Relaxed structures: Co2GaAs

Films of Co2GaAs were cut with (001) or (100) faces. Each has the bulk's composition, and bare surfaces. Indices refer to the conventional cell of the ordered crystal (P21). The in-plane lattice was held at the bulk's, and all atoms relaxed.

The (100) surface of Co2GaAs (P21), 9.3 Å film, relaxed in PBE (VASP):
16
Lattice="4.6235 0 0 0 4.711 0 0 0 21.4986" pbc="T T F"
Ga 0.559 3.983 6.373
Co 2.868 3.281 6.943
As 1.606 1.596 7.752
Co 3.985 0.887 7.941
As 3.917 3.445 8.934
Co 1.733 4.379 8.971
Co 0.724 2.044 10.086
Ga 3.101 1.086 10.337
Ga 0.789 4.319 11.161
Co 3.035 3.361 11.413
Co 4.045 1.026 12.528
As 1.606 1.96 12.564
Co 1.673 4.518 13.557
As 3.918 3.809 13.746
Co 0.557 2.124 14.555
Ga 2.87 1.423 15.125
